Eu4GeSi3 (Pmm2)

Eu4GeSi3 was built from Ba4GeSi3 (Pmm2) by replacing Ba by Eu.

PBEsol: plane-wave DFT (our DFT code), gave the structure
HSE06: hybrid DFT (our DFT code), relaxed for itself
PET-OMat-S: machine-learned potential, relaxed for itself

Computing times, on virtual CPUs of a shared AMD EPYC server
Method | k-points | One run
PBEsol (our DFT code) | 10×8×3 | 2.9 min on 1 CPU
r2SCAN (our DFT code) | 10×8×3 | 3.2 min on 2 CPUs
HSE06 (our DFT code) | 8×7×3 | 1.8 min on 12 CPUs
PET-OMat-S | n/a | 2.7 s on 1 CPU
One run is the wall time to compute the 8-atom cell from scratch, at fixed geometry with those k-points, plus any analysis of its bands, orbitals and charges, which differs between methods.

PBEsol: Without U the 4f levels lie too near the Fermi level. HSE06: An open 4f shell can settle in one of several states, which need not be the lowest. HSE06 tends to make a metal's bands too wide and its moments too large, so a GGA is often nearer to measurement. The density of states is a broadened average over interpolated bands, and can be 20% or more from the value at the Fermi level itself. Bulk Eu4GeSi3 was computed with parallel spins. At its relaxed geometry under PBEsol, the lower of two antiparallel starts ends within 15 meV per magnetic atom, so the true order is left open.

Orthorhombic, Pmm2 (No. 25), with a = 3.924 Å, b = 4.472 Å, c = 10.893 Å
Si 1b (0, 1/2, 0.2040), 1c (1/2, 0, 0.5664), 1d (1/2, 1/2, 0.0700)
Ge 1a (0, 0, 0.7078)
Eu 1a (0, 0, 0.9979), 1b (0, 1/2, 0.4944), 1c (1/2, 0, 0.2780), 1d (1/2, 1/2, 0.7789)

Property | PBEsol | HSE06 | PET-OMat-S
Formation energy (eV/atom) | −0.733 | −0.608 | −0.644
Spin moment per atom (μB) | 3.55 | 3.57 | n/a
Volume per atom (Å³) | 23.89 | 26.49 | 25.43
Bulk modulus (GPa) | 58 | n/a | 48
Density of states at E_F (states/eV per atom) | 2.56 | 0.29 | n/a
Shear modulus (GPa) | 38 | n/a | 30

It has no band gap in PBEsol, and the states at the Fermi level are mainly Eu f. It has none in HSE06 either. r2SCAN-L in the program VASP has no result, as it failed a test of convergence.

At 0 K, PBEsol finds no imaginary vibration at the zone centre.